Relaxed structures: MgCdHg2S4

In MgCdHg2S4, every S atom was replaced by Se or Te. Each began in the structure of MgCdHg2S4, and the atoms and the lattice relaxed within its symmetry.

MgCdHg2S4 (P4mm), unstable to distortion according to a learned potential, relaxed in PBEsol (VASP):
{"group": "P4mm", "cell": {"a": 3.78, "c": 11.024}, "sites": [["Cd", "1b", 0.5, 0.5, 0.2463], ["Hg", "1a", 0, 0, 0.4971], ["Hg", "1b", 0.5, 0.5, 0.7549], ["Mg", "1a", 0, 0, 0.0029], ["S", "1a", 0, 0, 0.2396], ["S", "1a", 0, 0, 0.7604], ["S", "1b", 0.5, 0.5, 0.0032], ["S", "1b", 0.5, 0.5, 0.4955]]}

MgCdHg2S4 (P4mm), unstable to distortion according to a learned potential, relaxed in BEEF-vdW (VASP):
{"group": "P4mm", "cell": {"a": 3.864, "c": 11.41}, "sites": [["Cd", "1b", 0.5, 0.5, 0.2439], ["Hg", "1a", 0, 0, 0.4954], ["Hg", "1b", 0.5, 0.5, 0.7582], ["Mg", "1a", 0, 0, 0.0038], ["S", "1a", 0, 0, 0.2343], ["S", "1a", 0, 0, 0.767], ["S", "1b", 0.5, 0.5, 0.0037], ["S", "1b", 0.5, 0.5, 0.4937]]}

MgCdHg2Se4 (P4mm), unstable to distortion according to a learned potential, relaxed in PBEsol (VASP):
{"group": "P4mm", "cell": {"a": 3.939, "c": 11.529}, "sites": [["Cd", "1b", 0.5, 0.5, 0.2472], ["Hg", "1a", 0, 0, 0.4977], ["Hg", "1b", 0.5, 0.5, 0.7542], ["Mg", "1a", 0, 0, 0.0026], ["Se", "1a", 0, 0, 0.239], ["Se", "1a", 0, 0, 0.7611], ["Se", "1b", 0.5, 0.5, 0.0042], ["Se", "1b", 0.5, 0.5, 0.4939]]}

MgCdHg2Se4 (P4mm), unstable to distortion according to a learned potential, relaxed in BEEF-vdW (VASP):
{"group": "P4mm", "cell": {"a": 4.045, "c": 11.952}, "sites": [["Cd", "1b", 0.5, 0.5, 0.2457], ["Hg", "1a", 0, 0, 0.497], ["Hg", "1b", 0.5, 0.5, 0.7565], ["Mg", "1a", 0, 0, 0.0036], ["Se", "1a", 0, 0, 0.2329], ["Se", "1a", 0, 0, 0.7677], ["Se", "1b", 0.5, 0.5, 0.0051], ["Se", "1b", 0.5, 0.5, 0.4915]]}

MgCdHg2Te4 (P4mm), unstable to distortion according to a learned potential, relaxed in PBEsol (VASP):
{"group": "P4mm", "cell": {"a": 4.195, "c": 12.285}, "sites": [["Cd", "1b", 0.5, 0.5, 0.2499], ["Hg", "1a", 0, 0, 0.4995], ["Hg", "1b", 0.5, 0.5, 0.7515], ["Mg", "1a", 0, 0, 0.0007], ["Te", "1a", 0, 0, 0.2391], ["Te", "1a", 0, 0, 0.7597], ["Te", "1b", 0.5, 0.5, 0.0052], ["Te", "1b", 0.5, 0.5, 0.4944]]}

MgCdHg2Te4 (P4mm), unstable to distortion according to a learned potential, relaxed in BEEF-vdW (VASP):
{"group": "P4mm", "cell": {"a": 4.319, "c": 12.795}, "sites": [["Cd", "1b", 0.5, 0.5, 0.2493], ["Hg", "1a", 0, 0, 0.4988], ["Hg", "1b", 0.5, 0.5, 0.7536], ["Mg", "1a", 0, 0, 0.0015], ["Te", "1a", 0, 0, 0.2321], ["Te", "1a", 0, 0, 0.7661], ["Te", "1b", 0.5, 0.5, 0.0073], ["Te", "1b", 0.5, 0.5, 0.4912]]}

MgCdHg2Se4 (P4mm), held on the lattice of MgCdHg2S4, relaxed in r2SCAN (VASP):
{"group": "P4mm", "cell": {"a": 3.805, "c": 11.214}, "sites": [["Cd", "1b", 0.5, 0.5, 0.2472], ["Hg", "1a", 0, 0, 0.4994], ["Hg", "1b", 0.5, 0.5, 0.7514], ["Mg", "1a", 0, 0, 0.0028], ["Se", "1a", 0, 0, 0.2389], ["Se", "1a", 0, 0, 0.7623], ["Se", "1b", 0.5, 0.5, 0.0029], ["Se", "1b", 0.5, 0.5, 0.4951]]}

MgCdHg2Se4 (P4mm), held on the lattice of MgCdHg2S4, relaxed in PBEsol (VASP):
{"group": "P4mm", "cell": {"a": 3.78, "c": 11.022}, "sites": [["Cd", "1b", 0.5, 0.5, 0.2479], ["Hg", "1a", 0, 0, 0.4994], ["Hg", "1b", 0.5, 0.5, 0.7511], ["Mg", "1a", 0, 0, 0.0021], ["Se", "1a", 0, 0, 0.2401], ["Se", "1a", 0, 0, 0.7609], ["Se", "1b", 0.5, 0.5, 0.003], ["Se", "1b", 0.5, 0.5, 0.4954]]}

MgCdHg2Se4 (P4mm), held on the lattice of MgCdHg2S4, relaxed in BEEF-vdW (VASP):
{"group": "P4mm", "cell": {"a": 3.864, "c": 11.413}, "sites": [["Cd", "1b", 0.5, 0.5, 0.2472], ["Hg", "1a", 0, 0, 0.4996], ["Hg", "1b", 0.5, 0.5, 0.7514], ["Mg", "1a", 0, 0, 0.0027], ["Se", "1a", 0, 0, 0.2367], ["Se", "1a", 0, 0, 0.7647], ["Se", "1b", 0.5, 0.5, 0.0034], ["Se", "1b", 0.5, 0.5, 0.4943]]}
